Relaxed structures: SrBr2

One point defect at a time was put into SrBr2: Br vacancy (3-fold site); Br-on-Sr antisite; Sr interstitial. The perfect cell has 24 atoms. Its lattice was held, and the atoms relaxed.

A neutral Br vacancy (3-fold site) in SrBr2 (Pnma), 24-atom cell, spin-polarized, relaxed in PBE (GPAW):
23
Lattice="0 4.8033 7.8681 0 -4.8033 7.8681 11.5157 0 0" pbc="T T T"
Sr 3.795 1.201 2.905
Br 10.036 -1.189 2.977
Br 7.009 1.201 3.009
Br 4.475 -1.188 4.851
Sr 7.677 -1.191 4.999
Sr 1.942 -1.157 6.78
Sr 1.942 3.559 6.78
Br 7.267 -3.602 6.898
Br 10.273 -1.177 6.93
Br 7.247 1.201 6.912
Br 10.273 3.579 6.93
Br 1.258 -3.602 8.83
Br 4.257 -1.209 8.842
Br 1.248 1.201 8.769
Br 4.257 3.611 8.842
Sr 9.609 -3.602 8.926
Sr 9.594 1.201 8.944
Sr 3.83 1.201 10.725
Br 10.036 -1.213 10.845
Br 7.022 1.201 10.887
Br 4.475 -1.213 12.719
Br 1.499 1.201 12.777
Sr 7.677 -1.21 12.867

A neutral Br-on-Sr antisite in SrBr2 (Pnma), 24-atom cell, spin-polarized, relaxed in PBE (GPAW):
24
Lattice="0 4.8033 7.8681 0 -4.8033 7.8681 11.5157 0 0" pbc="T T T"
Sr 3.736 1.156 2.874
Br 10.02 -1.243 2.957
Br 6.872 1.204 3.177
Br 4.546 -1.278 4.882
Sr 7.741 -1.203 4.893
Br 1.531 1.139 4.996
Br 10.375 -0.995 6.663
Br 10.259 3.46 6.737
Sr 2.036 -1.3 6.867
Sr 1.892 3.596 6.902
Br 7.206 -3.502 6.999
Br 7.187 1.084 6.988
Br 1.347 -3.615 8.787
Br 8.782 -2.501 8.826
Br 1.281 1.124 8.845
Br 4.363 -1.228 8.907
Sr 9.629 1.322 8.881
Br 4.318 3.532 8.892
Br 10.108 -1.432 10.707
Sr 3.862 1.145 10.788
Br 7.108 1.038 11.009
Br 4.497 -1.205 12.837
Br 1.495 1.144 12.769
Sr 7.654 -1.326 13.01

A neutral Sr interstitial in SrBr2 (Pnma), 24-atom cell, relaxed in PBE (GPAW):
25
Lattice="0 4.8033 7.8681 0 -4.8033 7.8681 11.5157 0 0" pbc="T T T"
Br 6.938 1.407 2.745
Sr 3.937 1.376 2.808
Sr 11.503 -0.891 3.409
Sr 7.683 -1.075 4.585
Br 4.502 -0.968 4.787
Br 1.571 1.345 4.914
Br 7.298 1.393 6.524
Br 7.012 -3.465 6.568
Br 10.423 -0.781 6.596
Br 10.365 3.613 6.662
Sr 1.989 3.792 6.798
Sr 1.953 -0.965 7.028
Sr 9.29 -3.718 8.542
Br 4.286 -1.005 8.814
Sr 9.41 1.398 8.793
Br 4.287 3.756 8.776
Br 1.217 -3.588 8.89
Br 1.202 1.528 8.958
Br 9.984 -1.375 10.252
Br 6.795 1.296 10.465
Sr 3.858 1.389 10.742
Br 9.863 1.541 11.989
Sr 7.855 -0.962 12.504
Br 4.457 -1.053 12.653
Br 1.698 1.517 12.93
